Relaxed structures: RuRh

Biaxial strain was applied to RuRh in the (010) plane. Positive strain is tensile. Indices refer to the conventional cell of the ordered crystal (P2/m). On the hexagonal axes of the simpler crystal in which Ru and Rh aren't told apart, (010) is of the type {11-20}. The atoms and the rest of the lattice relaxed, so that the only stress is the imposed one.

RuRh (P2/m), relaxed in PBE (Quantum ESPRESSO):
{"group": "P2/m", "cell": {"a": 6.399, "b": 2.722, "c": 6.413, "beta": 94.84}, "sites": [["Rh", "2m", 0.2856, 0, 0.9559], ["Rh", "2n", 0.4588, 0.5, 0.2936], ["Ru", "2m", 0.2022, 0, 0.5386], ["Ru", "2n", 0.0424, 0.5, 0.2115]]}

RuRh (P2/m), +0.75% biaxial strain in the (010) plane, relaxed in PBE (Quantum ESPRESSO):
{"group": "P2/m", "cell": {"a": 6.447, "b": 2.71, "c": 6.461, "beta": 94.84}, "sites": [["Rh", "2m", 0.2854, 0, 0.9555], ["Rh", "2n", 0.4585, 0.5, 0.2939], ["Ru", "2m", 0.2016, 0, 0.5386], ["Ru", "2n", 0.0427, 0.5, 0.2117]]}

RuRh (P2/m), +1.5% biaxial strain in the (010) plane, relaxed in PBE (Quantum ESPRESSO):
{"group": "P2/m", "cell": {"a": 6.495, "b": 2.698, "c": 6.509, "beta": 94.84}, "sites": [["Rh", "2m", 0.2851, 0, 0.9551], ["Rh", "2n", 0.4582, 0.5, 0.2943], ["Ru", "2m", 0.2009, 0, 0.5386], ["Ru", "2n", 0.043, 0.5, 0.2118]]}

RuRh (P2/m), +2.25% biaxial strain in the (010) plane, relaxed in PBE (Quantum ESPRESSO):
{"group": "P2/m", "cell": {"a": 6.543, "b": 2.687, "c": 6.557, "beta": 94.84}, "sites": [["Rh", "2m", 0.2848, 0, 0.9547], ["Rh", "2n", 0.4578, 0.5, 0.2946], ["Ru", "2m", 0.2002, 0, 0.5386], ["Ru", "2n", 0.0434, 0.5, 0.2121]]}

RuRh (P2/m), +2.25% biaxial strain in the (010) plane, other dimensions held, relaxed in PBE (Quantum ESPRESSO):
{"group": "P2/m", "cell": {"a": 6.543, "b": 2.722, "c": 6.557, "beta": 94.84}, "sites": [["Rh", "2m", 0.2844, 0, 0.9549], ["Rh", "2n", 0.4581, 0.5, 0.2944], ["Ru", "2m", 0.2004, 0, 0.5383], ["Ru", "2n", 0.0432, 0.5, 0.2125]]}
